Relaxed structures: LaEuP2O8

Biaxial strain was applied to LaEuP2O8 in the (110) plane. Positive strain is tensile. The atoms and the rest of the lattice relaxed, so that the only stress is the imposed one.

LaEuP2O8 (I-4m2), -2% biaxial strain in the (110) plane, spin-polarized, relaxed in PBEsol (VASP):
{"group": "F222", "cell": {"a": 6.091, "b": 9.866, "c": 10.374}, "sites": [["Eu", "4c", 0.25, 0.25, 0.25], ["La", "4b", 0, 0, 0.5], ["O", "16k", 0.0923, 0.163, 0.6676], ["O", "16k", 0.1524, 0.0889, 0.0847], ["P", "4a", 0, 0, 0], ["P", "4d", 0.25, 0.25, 0.75]]}

LaEuP2O8 (I-4m2), -1% biaxial strain in the (110) plane, spin-polarized, relaxed in PBEsol (VASP):
{"group": "F222", "cell": {"a": 6.153, "b": 9.967, "c": 10.222}, "sites": [["Eu", "4c", 0.25, 0.25, 0.25], ["La", "4b", 0, 0, 0.5], ["O", "16k", 0.0931, 0.1641, 0.6664], ["O", "16k", 0.152, 0.0878, 0.0857], ["P", "4a", 0, 0, 0], ["P", "4d", 0.25, 0.25, 0.75]]}

LaEuP2O8 (I-4m2), +1% biaxial strain in the (110) plane, spin-polarized, relaxed in PBEsol (VASP):
{"group": "F222", "cell": {"a": 6.277, "b": 9.911, "c": 10.168}, "sites": [["Eu", "4d", 0.25, 0.25, 0.75], ["La", "4b", 0, 0, 0.5], ["O", "16k", 0.0948, 0.1639, 0.3338], ["O", "16k", 0.1509, 0.0879, 0.9143], ["P", "4a", 0, 0, 0], ["P", "4c", 0.25, 0.25, 0.25]]}

LaEuP2O8 (I-4m2), +2% biaxial strain in the (110) plane, spin-polarized, relaxed in PBEsol (VASP):
{"group": "F222", "cell": {"a": 6.339, "b": 9.753, "c": 10.269}, "sites": [["Eu", "4d", 0.25, 0.25, 0.75], ["La", "4b", 0, 0, 0.5], ["O", "16k", 0.0958, 0.1626, 0.3329], ["O", "16k", 0.1503, 0.089, 0.9152], ["P", "4a", 0, 0, 0], ["P", "4c", 0.25, 0.25, 0.25]]}

LaEuP2O8 (I-4m2), +2% biaxial strain in the (110) plane, other dimensions held, spin-polarized, relaxed in PBEsol (VASP):
{"group": "F222", "cell": {"a": 6.339, "b": 10.067, "c": 10.269}, "sites": [["Eu", "4d", 0.25, 0.25, 0.75], ["La", "4b", 0, 0, 0.5], ["O", "16k", 0.0953, 0.165, 0.3333], ["O", "16k", 0.151, 0.0865, 0.9151], ["P", "4a", 0, 0, 0], ["P", "4c", 0.25, 0.25, 0.25]]}
